Relaxed structures: LiNi2Ge

In LiNi2Ge, one Ni atom in 16 was replaced by Cu, Zn or Au. All runs used one cell of 32 atoms, in which the atoms and the lattice relaxed.

Cu substituting for Ni in LiNi2Ge (Fm-3m), 1 in 16, relaxed in r2SCAN:
{"group": "F-43m", "cell": {"a": 11.258}, "sites": [["Cu", "4a", 0, 0, 0], ["Ge", "16e", 0.1249, 0.1249, 0.3751], ["Ge", "16e", 0.1269, 0.1269, 0.8731], ["Li", "16e", 0.1249, 0.1249, 0.1249], ["Li", "16e", 0.1252, 0.1252, 0.6252], ["Ni", "4b", 0, 0, 0.5], ["Ni", "4c", 0.25, 0.25, 0.25], ["Ni", "4d", 0.25, 0.25, 0.75], ["Ni", "24f", 0, 0, 0.2512], ["Ni", "24g", 0.0006, 0.25, 0.25]]}

Cu substituting for Ni in LiNi2Ge (Fm-3m), 1 in 16, relaxed in PBEsol:
{"group": "F-43m", "cell": {"a": 11.221}, "sites": [["Cu", "4a", 0, 0, 0], ["Ge", "16e", 0.1249, 0.1249, 0.3751], ["Ge", "16e", 0.1268, 0.1268, 0.8732], ["Li", "16e", 0.1249, 0.1249, 0.1249], ["Li", "16e", 0.1252, 0.1252, 0.6252], ["Ni", "4b", 0, 0, 0.5], ["Ni", "4c", 0.25, 0.25, 0.25], ["Ni", "4d", 0.25, 0.25, 0.75], ["Ni", "24f", 0, 0, 0.251], ["Ni", "24g", 0.0007, 0.25, 0.25]]}

Cu substituting for Ni in LiNi2Ge (Fm-3m), 1 in 16, relaxed in r2SCAN+rVV10:
{"group": "F-43m", "cell": {"a": 11.221}, "sites": [["Cu", "4a", 0, 0, 0], ["Ge", "16e", 0.125, 0.125, 0.375], ["Ge", "16e", 0.1268, 0.1268, 0.8732], ["Li", "16e", 0.1249, 0.1249, 0.1249], ["Li", "16e", 0.1252, 0.1252, 0.6252], ["Ni", "4b", 0, 0, 0.5], ["Ni", "4c", 0.25, 0.25, 0.25], ["Ni", "4d", 0.25, 0.25, 0.75], ["Ni", "24f", 0, 0, 0.2512], ["Ni", "24g", 0.0006, 0.25, 0.25]]}

Zn substituting for Ni in LiNi2Ge (Fm-3m), 1 in 16, relaxed in r2SCAN:
{"group": "F-43m", "cell": {"a": 11.288}, "sites": [["Ge", "16e", 0.1249, 0.1249, 0.3751], ["Ge", "16e", 0.1288, 0.1288, 0.8712], ["Li", "16e", 0.125, 0.125, 0.625], ["Li", "16e", 0.1262, 0.1262, 0.1262], ["Ni", "4b", 0, 0, 0.5], ["Ni", "4c", 0.25, 0.25, 0.25], ["Ni", "4d", 0.25, 0.25, 0.75], ["Ni", "24f", 0, 0, 0.251], ["Ni", "24g", 0.0011, 0.25, 0.25], ["Zn", "4a", 0, 0, 0]]}

Zn substituting for Ni in LiNi2Ge (Fm-3m), 1 in 16, relaxed in PBEsol:
{"group": "F-43m", "cell": {"a": 11.252}, "sites": [["Ge", "16e", 0.1249, 0.1249, 0.3751], ["Ge", "16e", 0.1289, 0.1289, 0.8711], ["Li", "16e", 0.125, 0.125, 0.625], ["Li", "16e", 0.1261, 0.1261, 0.1261], ["Ni", "4b", 0, 0, 0.5], ["Ni", "4c", 0.25, 0.25, 0.25], ["Ni", "4d", 0.25, 0.25, 0.75], ["Ni", "24f", 0, 0, 0.2508], ["Ni", "24g", 0.0012, 0.25, 0.25], ["Zn", "4a", 0, 0, 0]]}

Zn substituting for Ni in LiNi2Ge (Fm-3m), 1 in 16, relaxed in r2SCAN+rVV10:
{"group": "F-43m", "cell": {"a": 11.251}, "sites": [["Ge", "16e", 0.1249, 0.1249, 0.3751], ["Ge", "16e", 0.1288, 0.1288, 0.8712], ["Li", "16e", 0.125, 0.125, 0.625], ["Li", "16e", 0.1262, 0.1262, 0.1262], ["Ni", "4b", 0, 0, 0.5], ["Ni", "4c", 0.25, 0.25, 0.25], ["Ni", "4d", 0.25, 0.25, 0.75], ["Ni", "24f", 0, 0, 0.251], ["Ni", "24g", 0.0012, 0.25, 0.25], ["Zn", "4a", 0, 0, 0]]}

Au substituting for Ni in LiNi2Ge (Fm-3m), 1 in 16, relaxed in r2SCAN:
{"group": "F-43m", "cell": {"a": 11.333}, "sites": [["Au", "4a", 0, 0, 0], ["Ge", "16e", 0.1247, 0.1247, 0.3753], ["Ge", "16e", 0.1314, 0.1314, 0.8686], ["Li", "16e", 0.1244, 0.1244, 0.6244], ["Li", "16e", 0.1279, 0.1279, 0.1279], ["Ni", "4b", 0, 0, 0.5], ["Ni", "4c", 0.25, 0.25, 0.25], ["Ni", "4d", 0.25, 0.25, 0.75], ["Ni", "24f", 0, 0, 0.2505], ["Ni", "24g", 0.0011, 0.25, 0.25]]}

Au substituting for Ni in LiNi2Ge (Fm-3m), 1 in 16, relaxed in PBEsol:
{"group": "F-43m", "cell": {"a": 11.294}, "sites": [["Au", "4a", 0, 0, 0], ["Ge", "16e", 0.1246, 0.1246, 0.3754], ["Ge", "16e", 0.1312, 0.1312, 0.8688], ["Li", "16e", 0.1244, 0.1244, 0.6244], ["Li", "16e", 0.1278, 0.1278, 0.1278], ["Ni", "4b", 0, 0, 0.5], ["Ni", "4c", 0.25, 0.25, 0.25], ["Ni", "4d", 0.25, 0.25, 0.75], ["Ni", "24f", 0, 0, 0.2502], ["Ni", "24g", 0.0011, 0.25, 0.25]]}

Au substituting for Ni in LiNi2Ge (Fm-3m), 1 in 16, relaxed in r2SCAN+rVV10:
{"group": "F-43m", "cell": {"a": 11.295}, "sites": [["Au", "4a", 0, 0, 0], ["Ge", "16e", 0.1246, 0.1246, 0.3754], ["Ge", "16e", 0.1313, 0.1313, 0.8687], ["Li", "16e", 0.1244, 0.1244, 0.6244], ["Li", "16e", 0.1279, 0.1279, 0.1279], ["Ni", "4b", 0, 0, 0.5], ["Ni", "4c", 0.25, 0.25, 0.25], ["Ni", "4d", 0.25, 0.25, 0.75], ["Ni", "24f", 0, 0, 0.2504], ["Ni", "24g", 0.0011, 0.25, 0.25]]}
